Crystal record: Mg2Sn2Se2TeS (Pmmm)

This crystal was modelled from PbSnSeTe (P4/mmm; itself made from PbSnTe2 by substitution) by replacing Pb by Mg, then making a 1 + 1 superlattice of Te and S (100) planes (on the ordered crystal's own axes).

Method
The geometry is from PBE (VASP, 450 eV cutoff) under symmetry constraints. Values from the machine-learned potential PET-OMAD-S follow a separate relaxation.

Computing times, on virtual CPUs of a shared server
Method | k-points | One run
PBE (VASP) | 9×6×4 | 4 min on 1 CPU
r2SCAN (VASP) | 9×6×4 | 4.9 min on 2 CPUs
PET-OMAD-S | n/a | under 1 s on 1 CPU
One run is the wall time to compute the 8-atom cell from scratch, at fixed geometry with those k-points, plus any analysis of its bands, orbitals and charges, which differs between methods.

A machine-learned potential finds that this structure, once disturbed, distorts and gains at least 16 meV per atom. The density of states is a broadened average over interpolated bands, and can be 20% or more from the value at the Fermi level itself. The formation energy's elemental references include the S8 molecule.

Structure
data_Mg2Sn2Se2TeS
_symmetry_space_group_name_H-M 'Pmmm'
_symmetry_Int_Tables_number 47
_cell_length_a 4.112
_cell_length_b 5.923
_cell_length_c 8.316
_cell_angle_alpha 90
_cell_angle_beta 90
_cell_angle_gamma 90
loop_
_atom_site_label
_atom_site_fract_x
_atom_site_fract_y
_atom_site_fract_z
Se1 0 0.5 0.2478
Sn1 0.5 0.5 0
Sn2 0.5 0.5 0.5
S1 0.5 0 0
Te1 0.5 0 0.5
Mg1 0 0 0.2234

Properties
Method | Formation energy (eV/atom) | Volume per atom (Å³) | Bulk modulus (GPa) | Density of states within 0.4 eV of E_F (states/eV per atom)
PBE | −0.677 | 25.31 | n/a | 0.11
PET-OMAD-S | −0.729 | 24.07 | 57 | n/a

It has no band gap in PBE. Local-orbital rev-vdW-DF2 in the program CP2K has no result, as it failed a test of convergence.

Stability
At 0 K, PET-OMAD-S finds no imaginary vibration in a supercell of 32 atoms.